Relaxed structures: ZnSnO3

In ZnSnO3, one Zn atom in 8 was replaced by Ca or Hf. All runs used one cell of 40 atoms, in which the atoms and the lattice relaxed.

Ca substituting for Zn in ZnSnO3 (R-3), 1 in 8, relaxed in HSE06:
{"group": "R3", "cell": {"a": 10.642, "c": 14.277}, "sites": [["Ca", "3a", 0, 0, 0.8616], ["O", "9b", 0.0006, 0.8465, 0.7419], ["O", "9b", 0.0048, 0.3503, 0.7492], ["O", "9b", 0.012, 0.8296, 0.079], ["O", "9b", 0.0169, 0.1784, 0.5846], ["O", "9b", 0.0186, 0.6773, 0.5857], ["O", "9b", 0.1482, 0.4686, 0.5878], ["O", "9b", 0.1519, 0.003, 0.2545], ["O", "9b", 0.1725, 0.6847, 0.0814], ["Sn", "3a", 0, 0, 0.3495], ["Sn", "3a", 0, 0, 0.6459], ["Sn", "9b", 0.0011, 0.5001, 0.349], ["Sn", "9b", 0.1672, 0.3359, 0.9867], ["Zn", "3a", 0, 0, 0.1357], ["Zn", "9b", 0.0012, 0.501, 0.8679], ["Zn", "9b", 0.0044, 0.5008, 0.1348]]}

Ca substituting for Zn in ZnSnO3 (R-3), 1 in 8, relaxed in PBEsol:
{"group": "R3", "cell": {"a": 10.67, "c": 14.178}, "sites": [["Ca", "3a", 0, 0, 0.8621], ["O", "9b", 0.0038, 0.3506, 0.7507], ["O", "9b", 0.013, 0.8308, 0.0804], ["O", "9b", 0.0167, 0.1796, 0.5832], ["O", "9b", 0.0187, 0.6784, 0.5842], ["O", "9b", 0.1489, 0.4683, 0.5864], ["O", "9b", 0.1506, 0.0016, 0.2531], ["O", "9b", 0.1539, 0.153, 0.7429], ["O", "9b", 0.1712, 0.6845, 0.0831], ["Sn", "3a", 0, 0, 0.351], ["Sn", "3a", 0, 0, 0.6445], ["Sn", "9b", 0.0012, 0.5001, 0.3501], ["Sn", "9b", 0.1673, 0.3361, 0.9855], ["Zn", "3a", 0, 0, 0.1365], ["Zn", "9b", 0.0011, 0.5012, 0.8673], ["Zn", "9b", 0.0037, 0.5004, 0.135]]}

Ca substituting for Zn in ZnSnO3 (R-3), 1 in 8, relaxed in r2SCAN:
{"group": "R3", "cell": {"a": 10.656, "c": 14.211}, "sites": [["Ca", "3a", 0, 0, 0.8623], ["O", "9b", 0.0041, 0.3504, 0.7499], ["O", "9b", 0.0124, 0.8305, 0.0796], ["O", "9b", 0.0166, 0.1788, 0.5839], ["O", "9b", 0.0186, 0.6779, 0.5848], ["O", "9b", 0.148, 0.4679, 0.5869], ["O", "9b", 0.1512, 0.0022, 0.2537], ["O", "9b", 0.154, 0.1537, 0.7425], ["O", "9b", 0.1717, 0.6844, 0.0823], ["Sn", "3a", 0, 0, 0.3504], ["Sn", "3a", 0, 0, 0.6454], ["Sn", "9b", 0.0013, 0.5, 0.3497], ["Sn", "9b", 0.1674, 0.3361, 0.986], ["Zn", "3a", 0, 0, 0.1366], ["Zn", "9b", 0.001, 0.501, 0.8672], ["Zn", "9b", 0.004, 0.5006, 0.1353]]}

Hf substituting for Zn in ZnSnO3 (R-3), 1 in 8, relaxed in HSE06:
{"group": "R3", "cell": {"a": 10.684, "c": 14.35}, "sites": [["Hf", "3a", 0, 0, 0.8452], ["O", "9b", 0.0012, 0.6588, 0.2626], ["O", "9b", 0.0035, 0.8416, 0.7597], ["O", "9b", 0.0068, 0.3239, 0.0775], ["O", "9b", 0.0129, 0.8258, 0.0854], ["O", "9b", 0.0285, 0.2165, 0.5749], ["O", "9b", 0.1574, 0.0115, 0.2541], ["O", "9b", 0.1631, 0.0058, 0.9281], ["O", "9b", 0.1755, 0.1532, 0.4165], ["Sn", "3a", 0, 0, 0.3442], ["Sn", "3a", 0, 0, 0.5991], ["Sn", "9b", 0.0015, 0.4996, 0.6556], ["Sn", "9b", 0.0039, 0.5058, 0.3498], ["Zn", "3a", 0, 0, 0.1241], ["Zn", "9b", 0.0118, 0.5037, 0.1298], ["Zn", "9b", 0.0122, 0.5048, 0.8686]]}

Hf substituting for Zn in ZnSnO3 (R-3), 1 in 8, relaxed in PBEsol:
{"group": "R3", "cell": {"a": 10.704, "c": 14.257}, "sites": [["Hf", "3a", 0, 0, 0.8453], ["O", "9b", 0.0007, 0.6569, 0.2596], ["O", "9b", 0.0009, 0.8419, 0.7581], ["O", "9b", 0.0079, 0.3253, 0.0793], ["O", "9b", 0.0138, 0.8269, 0.0866], ["O", "9b", 0.027, 0.2136, 0.5748], ["O", "9b", 0.1557, 0.0096, 0.2524], ["O", "9b", 0.1642, 0.0071, 0.9267], ["O", "9b", 0.1772, 0.155, 0.4181], ["Sn", "3a", 0, 0, 0.346], ["Sn", "3a", 0, 0, 0.6033], ["Sn", "9b", 0.001, 0.4994, 0.6545], ["Sn", "9b", 0.0032, 0.5053, 0.3507], ["Zn", "3a", 0, 0, 0.1278], ["Zn", "9b", 0.0106, 0.5047, 0.8679], ["Zn", "9b", 0.0109, 0.504, 0.1305]]}

Hf substituting for Zn in ZnSnO3 (R-3), 1 in 8, relaxed in r2SCAN:
{"group": "R3", "cell": {"a": 10.694, "c": 14.293}, "sites": [["Hf", "3a", 0, 0, 0.8449], ["O", "9b", 0.0012, 0.658, 0.2611], ["O", "9b", 0.0023, 0.8412, 0.7593], ["O", "9b", 0.0075, 0.3247, 0.0785], ["O", "9b", 0.0133, 0.8264, 0.086], ["O", "9b", 0.0274, 0.2154, 0.575], ["O", "9b", 0.1566, 0.0106, 0.2531], ["O", "9b", 0.1638, 0.0066, 0.9275], ["O", "9b", 0.1761, 0.1541, 0.4173], ["Sn", "3a", 0, 0, 0.3449], ["Sn", "3a", 0, 0, 0.599], ["Sn", "9b", 0.0013, 0.4996, 0.655], ["Sn", "9b", 0.0036, 0.5055, 0.3503], ["Zn", "3a", 0, 0, 0.1266], ["Zn", "9b", 0.0111, 0.5036, 0.1305], ["Zn", "9b", 0.0115, 0.5049, 0.868]]}
